Relaxed structures: Mg2Rh6C

In Mg2Rh6C, one C atom in 4 was replaced by B, P or Ge. All runs used one cell of 36 atoms, in which the atoms and the lattice relaxed.

Mg2Rh6C (Fm-3m), relaxed in r2SCAN+SOC:
{"group": "Fm-3m", "cell": {"a": 7.861}, "sites": [["C", "4a", 0, 0, 0], ["Mg", "8c", 0.25, 0.25, 0.25], ["Rh", "24e", 0, 0, 0.2568]]}

Mg2Rh6C (Fm-3m), relaxed in HSE06:
{"group": "Fm-3m", "cell": {"a": 7.822}, "sites": [["C", "4a", 0, 0, 0], ["Mg", "8c", 0.25, 0.25, 0.25], ["Rh", "24e", 0, 0, 0.2561]]}

B substituting for C in Mg2Rh6C (Fm-3m), 1 in 4, relaxed in r2SCAN:
{"group": "Pm-3m", "cell": {"a": 7.871}, "sites": [["B", "1a", 0, 0, 0], ["C", "3c", 0, 0.5, 0.5], ["Mg", "8g", 0.249, 0.249, 0.249], ["Rh", "6e", 0, 0, 0.2605], ["Rh", "6f", 0.2568, 0.5, 0.5], ["Rh", "12h", 0, 0.2438, 0.5]]}

B substituting for C in Mg2Rh6C (Fm-3m), 1 in 4, relaxed in PBEsol:
{"group": "Pm-3m", "cell": {"a": 7.835}, "sites": [["B", "1a", 0, 0, 0], ["C", "3c", 0, 0.5, 0.5], ["Mg", "8g", 0.2491, 0.2491, 0.2491], ["Rh", "6e", 0, 0, 0.2609], ["Rh", "6f", 0.2569, 0.5, 0.5], ["Rh", "12h", 0, 0.2438, 0.5]]}

B substituting for C in Mg2Rh6C (Fm-3m), 1 in 4, relaxed in r2SCAN+SOC:
{"group": "Pm-3m", "cell": {"a": 7.871}, "sites": [["B", "1a", 0, 0, 0], ["C", "3c", 0, 0.5, 0.5], ["Mg", "8g", 0.2491, 0.2491, 0.2491], ["Rh", "6e", 0, 0, 0.2604], ["Rh", "6f", 0.2568, 0.5, 0.5], ["Rh", "12h", 0, 0.2438, 0.5]]}

B substituting for C in Mg2Rh6C (Fm-3m), 1 in 4, relaxed in HSE06:
{"group": "Pm-3m", "cell": {"a": 7.832}, "sites": [["B", "1a", 0, 0, 0], ["C", "3c", 0, 0.5, 0.5], ["Mg", "8g", 0.2491, 0.2491, 0.2491], ["Rh", "6e", 0, 0, 0.2599], ["Rh", "6f", 0.256, 0.5, 0.5], ["Rh", "12h", 0, 0.2445, 0.5]]}

P substituting for C in Mg2Rh6C (Fm-3m), 1 in 4, relaxed in r2SCAN:
{"group": "Pm-3m", "cell": {"a": 7.932}, "sites": [["C", "3c", 0, 0.5, 0.5], ["Mg", "8g", 0.2503, 0.2503, 0.2503], ["P", "1a", 0, 0, 0], ["Rh", "6e", 0, 0, 0.2746], ["Rh", "6f", 0.2577, 0.5, 0.5], ["Rh", "12h", 0, 0.2471, 0.5]]}

P substituting for C in Mg2Rh6C (Fm-3m), 1 in 4, relaxed in PBEsol:
{"group": "Pm-3m", "cell": {"a": 7.898}, "sites": [["C", "3c", 0, 0.5, 0.5], ["Mg", "8g", 0.2502, 0.2502, 0.2502], ["P", "1a", 0, 0, 0], ["Rh", "6e", 0, 0, 0.275], ["Rh", "6f", 0.2576, 0.5, 0.5], ["Rh", "12h", 0, 0.2471, 0.5]]}

P substituting for C in Mg2Rh6C (Fm-3m), 1 in 4, relaxed in r2SCAN+SOC:
{"group": "Pm-3m", "cell": {"a": 7.933}, "sites": [["C", "3c", 0, 0.5, 0.5], ["Mg", "8g", 0.2503, 0.2503, 0.2503], ["P", "1a", 0, 0, 0], ["Rh", "6e", 0, 0, 0.2746], ["Rh", "6f", 0.2578, 0.5, 0.5], ["Rh", "12h", 0, 0.2471, 0.5]]}

P substituting for C in Mg2Rh6C (Fm-3m), 1 in 4, relaxed in HSE06:
{"group": "Pm-3m", "cell": {"a": 7.894}, "sites": [["C", "3c", 0, 0.5, 0.5], ["Mg", "8g", 0.2499, 0.2499, 0.2499], ["P", "1a", 0, 0, 0], ["Rh", "6e", 0, 0, 0.2735], ["Rh", "6f", 0.2574, 0.5, 0.5], ["Rh", "12h", 0, 0.248, 0.5]]}

Ge substituting for C in Mg2Rh6C (Fm-3m), 1 in 4, relaxed in r2SCAN:
{"group": "Pm-3m", "cell": {"a": 7.976}, "sites": [["C", "3c", 0, 0.5, 0.5], ["Ge", "1a", 0, 0, 0], ["Mg", "8g", 0.2493, 0.2493, 0.2493], ["Rh", "6e", 0, 0, 0.2871], ["Rh", "6f", 0.2582, 0.5, 0.5], ["Rh", "12h", 0, 0.2495, 0.5]]}

Ge substituting for C in Mg2Rh6C (Fm-3m), 1 in 4, relaxed in PBEsol:
{"group": "Pm-3m", "cell": {"a": 7.941}, "sites": [["C", "3c", 0, 0.5, 0.5], ["Ge", "1a", 0, 0, 0], ["Mg", "8g", 0.2493, 0.2493, 0.2493], ["Rh", "6e", 0, 0, 0.2875], ["Rh", "6f", 0.2581, 0.5, 0.5], ["Rh", "12h", 0, 0.2494, 0.5]]}

Ge substituting for C in Mg2Rh6C (Fm-3m), 1 in 4, relaxed in r2SCAN+SOC:
{"group": "Pm-3m", "cell": {"a": 7.976}, "sites": [["C", "3c", 0, 0.5, 0.5], ["Ge", "1a", 0, 0, 0], ["Mg", "8g", 0.2493, 0.2493, 0.2493], ["Rh", "6e", 0, 0, 0.2871], ["Rh", "6f", 0.2582, 0.5, 0.5], ["Rh", "12h", 0, 0.2494, 0.5]]}

Ge substituting for C in Mg2Rh6C (Fm-3m), 1 in 4, relaxed in HSE06:
{"group": "Pm-3m", "cell": {"a": 7.939}, "sites": [["C", "3c", 0, 0.5, 0.5], ["Ge", "1a", 0, 0, 0], ["Mg", "8g", 0.2489, 0.2489, 0.2489], ["Rh", "6e", 0, 0, 0.2862], ["Rh", "6f", 0.258, 0.5, 0.5], ["Rh", "12h", 0, 0.2505, 0.5]]}
